Relaxed structures: Hf2Pt9Sb

In Hf2Pt9Sb, one Hf atom in 4 was replaced by Sc, V or Zr. All runs used one cell of 24 atoms, in which the atoms and the lattice relaxed.

Hf2Pt9Sb (P4/mmm), relaxed in r2SCAN+D3(BJ)-ATM:
{"group": "P4/mmm", "cell": {"a": 4.007, "c": 12.102}, "sites": [["Hf", "2g", 0, 0, 0.3353], ["Pt", "1c", 0.5, 0.5, 0], ["Pt", "2e", 0, 0.5, 0.5], ["Pt", "2h", 0.5, 0.5, 0.335], ["Pt", "4i", 0, 0.5, 0.173], ["Sb", "1a", 0, 0, 0]]}

Hf2Pt9Sb (P4/mmm), relaxed in HSE06:
{"group": "P4/mmm", "cell": {"a": 4.007, "c": 12.095}, "sites": [["Hf", "2g", 0, 0, 0.3351], ["Pt", "1c", 0.5, 0.5, 0], ["Pt", "2e", 0, 0.5, 0.5], ["Pt", "2h", 0.5, 0.5, 0.3346], ["Pt", "4i", 0, 0.5, 0.1721], ["Sb", "1a", 0, 0, 0]]}

Sc substituting for Hf in Hf2Pt9Sb (P4/mmm), 1 in 4, relaxed in r2SCAN:
{"group": "I4mm", "cell": {"a": 5.663, "c": 24.278}, "sites": [["Hf", "2a", 0, 0, 0.3317], ["Hf", "2a", 0, 0, 0.6681], ["Hf", "2a", 0, 0, 0.8314], ["Pt", "4b", 0, 0.5, 0.1674], ["Pt", "4b", 0, 0.5, 0.3326], ["Pt", "4b", 0, 0.5, 0.4993], ["Pt", "8c", 0.2497, 0.2497, 0.7502], ["Pt", "8c", 0.2498, 0.2498, 0.586], ["Pt", "8c", 0.2499, 0.2499, 0.4136], ["Sb", "2a", 0, 0, 0.0011], ["Sb", "2a", 0, 0, 0.5019], ["Sc", "2a", 0, 0, 0.1683]]}

Sc substituting for Hf in Hf2Pt9Sb (P4/mmm), 1 in 4, relaxed in PBEsol:
{"group": "I4mm", "cell": {"a": 5.635, "c": 24.118}, "sites": [["Hf", "2a", 0, 0, 0.3317], ["Hf", "2a", 0, 0, 0.668], ["Hf", "2a", 0, 0, 0.8314], ["Pt", "4b", 0, 0.5, 0.1673], ["Pt", "4b", 0, 0.5, 0.3326], ["Pt", "4b", 0, 0.5, 0.4994], ["Pt", "8c", 0.2498, 0.2498, 0.7501], ["Pt", "8c", 0.2499, 0.2499, 0.4138], ["Pt", "8c", 0.2499, 0.2499, 0.586], ["Sb", "2a", 0, 0, 0.0009], ["Sb", "2a", 0, 0, 0.5016], ["Sc", "2a", 0, 0, 0.1682]]}

Sc substituting for Hf in Hf2Pt9Sb (P4/mmm), 1 in 4, relaxed in r2SCAN+D3(BJ)-ATM:
{"group": "I4mm", "cell": {"a": 5.651, "c": 24.217}, "sites": [["Hf", "2a", 0, 0, 0.3318], ["Hf", "2a", 0, 0, 0.668], ["Hf", "2a", 0, 0, 0.8314], ["Pt", "4b", 0, 0.5, 0.1673], ["Pt", "4b", 0, 0.5, 0.3327], ["Pt", "4b", 0, 0.5, 0.4993], ["Pt", "8c", 0.2497, 0.2497, 0.7502], ["Pt", "8c", 0.2498, 0.2498, 0.5859], ["Pt", "8c", 0.2499, 0.2499, 0.4138], ["Sb", "2a", 0, 0, 0.001], ["Sb", "2a", 0, 0, 0.5018], ["Sc", "2a", 0, 0, 0.1682]]}

Sc substituting for Hf in Hf2Pt9Sb (P4/mmm), 1 in 4, relaxed in HSE06:
{"group": "I4mm", "cell": {"a": 5.657, "c": 24.16}, "sites": [["Hf", "2a", 0, 0, 0.3317], ["Hf", "2a", 0, 0, 0.6681], ["Hf", "2a", 0, 0, 0.8314], ["Pt", "4b", 0, 0.5, 0.167], ["Pt", "4b", 0, 0.5, 0.3329], ["Pt", "4b", 0, 0.5, 0.4994], ["Pt", "8c", 0.2496, 0.2496, 0.7502], ["Pt", "8c", 0.2497, 0.2497, 0.5853], ["Pt", "8c", 0.2499, 0.2499, 0.4143], ["Sb", "2a", 0, 0, 0.001], ["Sb", "2a", 0, 0, 0.5019], ["Sc", "2a", 0, 0, 0.1682]]}

V substituting for Hf in Hf2Pt9Sb (P4/mmm), 1 in 4, spin-polarized, relaxed in r2SCAN:
{"group": "I4mm", "cell": {"a": 5.649, "c": 24.226}, "sites": [["Hf", "2a", 0, 0, 0.3316], ["Hf", "2a", 0, 0, 0.6682], ["Hf", "2a", 0, 0, 0.831], ["Pt", "4b", 0, 0.5, 0.1676], ["Pt", "4b", 0, 0.5, 0.332], ["Pt", "4b", 0, 0.5, 0.4995], ["Pt", "8c", 0.2486, 0.2486, 0.2492], ["Pt", "8c", 0.2487, 0.2487, 0.0872], ["Pt", "8c", 0.2495, 0.2495, 0.4134], ["Sb", "2a", 0, 0, 0.0004], ["Sb", "2a", 0, 0, 0.5043], ["V", "2a", 0, 0, 0.1672]]}

V substituting for Hf in Hf2Pt9Sb (P4/mmm), 1 in 4, spin-polarized, relaxed in PBEsol:
{"group": "I4mm", "cell": {"a": 5.616, "c": 24.09}, "sites": [["Hf", "2a", 0, 0, 0.3317], ["Hf", "2a", 0, 0, 0.6682], ["Hf", "2a", 0, 0, 0.8312], ["Pt", "4b", 0, 0.5, 0.0001], ["Pt", "4b", 0, 0.5, 0.1677], ["Pt", "4b", 0, 0.5, 0.3317], ["Pt", "8c", 0.2475, 0.2475, 0.2487], ["Pt", "8c", 0.2476, 0.2476, 0.0879], ["Pt", "8c", 0.2494, 0.2494, 0.4134], ["Sb", "2a", 0, 0, 0.5037], ["Sb", "2a", 0, 0, 0.9998], ["V", "2a", 0, 0, 0.1662]]}

V substituting for Hf in Hf2Pt9Sb (P4/mmm), 1 in 4, spin-polarized, relaxed in r2SCAN+D3(BJ)-ATM:
{"group": "I4mm", "cell": {"a": 5.637, "c": 24.162}, "sites": [["Hf", "2a", 0, 0, 0.3316], ["Hf", "2a", 0, 0, 0.6682], ["Hf", "2a", 0, 0, 0.831], ["Pt", "4b", 0, 0.5, 0.1675], ["Pt", "4b", 0, 0.5, 0.3321], ["Pt", "4b", 0, 0.5, 0.4998], ["Pt", "8c", 0.2485, 0.2485, 0.2492], ["Pt", "8c", 0.2487, 0.2487, 0.0871], ["Pt", "8c", 0.2495, 0.2495, 0.4136], ["Sb", "2a", 0, 0, 0.0002], ["Sb", "2a", 0, 0, 0.5039], ["V", "2a", 0, 0, 0.1671]]}

V substituting for Hf in Hf2Pt9Sb (P4/mmm), 1 in 4, spin-polarized, relaxed in HSE06:
{"group": "I4mm", "cell": {"a": 5.644, "c": 24.096}, "sites": [["Hf", "2a", 0, 0, 0.3316], ["Hf", "2a", 0, 0, 0.6681], ["Hf", "2a", 0, 0, 0.831], ["Pt", "4b", 0, 0.5, 0], ["Pt", "4b", 0, 0.5, 0.1671], ["Pt", "4b", 0, 0.5, 0.3325], ["Pt", "8c", 0.2489, 0.2489, 0.0862], ["Pt", "8c", 0.2489, 0.2489, 0.2493], ["Pt", "8c", 0.2496, 0.2496, 0.4143], ["Sb", "2a", 0, 0, 0.0003], ["Sb", "2a", 0, 0, 0.5034], ["V", "2a", 0, 0, 0.1674]]}

Zr substituting for Hf in Hf2Pt9Sb (P4/mmm), 1 in 4, relaxed in r2SCAN:
{"group": "I4mm", "cell": {"a": 5.682, "c": 24.278}, "sites": [["Hf", "2a", 0, 0, 0.3323], ["Hf", "2a", 0, 0, 0.6677], ["Hf", "2a", 0, 0, 0.8325], ["Pt", "4b", 0, 0.5, 0.1676], ["Pt", "4b", 0, 0.5, 0.3326], ["Pt", "4b", 0, 0.5, 0.4999], ["Pt", "8c", 0.2495, 0.2495, 0.5864], ["Pt", "8c", 0.2496, 0.2496, 0.7502], ["Pt", "8c", 0.25, 0.25, 0.4133], ["Sb", "2a", 0, 0, 0.0001], ["Sb", "2a", 0, 0, 0.4997], ["Zr", "2a", 0, 0, 0.1676]]}

Zr substituting for Hf in Hf2Pt9Sb (P4/mmm), 1 in 4, relaxed in PBEsol:
{"group": "I4mm", "cell": {"a": 5.655, "c": 24.111}, "sites": [["Hf", "2a", 0, 0, 0.3323], ["Hf", "2a", 0, 0, 0.6677], ["Hf", "2a", 0, 0, 0.8325], ["Pt", "4b", 0, 0.5, 0.1675], ["Pt", "4b", 0, 0.5, 0.3326], ["Pt", "4b", 0, 0.5, 0.4999], ["Pt", "8c", 0.2497, 0.2497, 0.5863], ["Pt", "8c", 0.2498, 0.2498, 0.7502], ["Pt", "8c", 0.25, 0.25, 0.4135], ["Sb", "2a", 0, 0, 0.0001], ["Sb", "2a", 0, 0, 0.4998], ["Zr", "2a", 0, 0, 0.1676]]}

Zr substituting for Hf in Hf2Pt9Sb (P4/mmm), 1 in 4, relaxed in r2SCAN+D3(BJ)-ATM:
{"group": "I4mm", "cell": {"a": 5.67, "c": 24.215}, "sites": [["Hf", "2a", 0, 0, 0.3323], ["Hf", "2a", 0, 0, 0.6677], ["Hf", "2a", 0, 0, 0.8326], ["Pt", "4b", 0, 0.5, 0.1675], ["Pt", "4b", 0, 0.5, 0.3326], ["Pt", "4b", 0, 0.5, 0.4999], ["Pt", "8c", 0.2495, 0.2495, 0.5863], ["Pt", "8c", 0.2496, 0.2496, 0.7502], ["Pt", "8c", 0.25, 0.25, 0.4135], ["Sb", "2a", 0, 0, 0.0001], ["Sb", "2a", 0, 0, 0.4997], ["Zr", "2a", 0, 0, 0.1676]]}

Zr substituting for Hf in Hf2Pt9Sb (P4/mmm), 1 in 4, relaxed in HSE06:
{"group": "I4mm", "cell": {"a": 5.668, "c": 24.195}, "sites": [["Hf", "2a", 0, 0, 0.3324], ["Hf", "2a", 0, 0, 0.6676], ["Hf", "2a", 0, 0, 0.8326], ["Pt", "4b", 0, 0.5, 0.1673], ["Pt", "4b", 0, 0.5, 0.3328], ["Pt", "4b", 0, 0.5, 0.5], ["Pt", "8c", 0.2498, 0.2498, 0.5859], ["Pt", "8c", 0.2499, 0.2499, 0.7501], ["Pt", "8c", 0.25, 0.25, 0.4139], ["Sb", "2a", 0, 0, 0.0001], ["Sb", "2a", 0, 0, 0.4998], ["Zr", "2a", 0, 0, 0.1675]]}
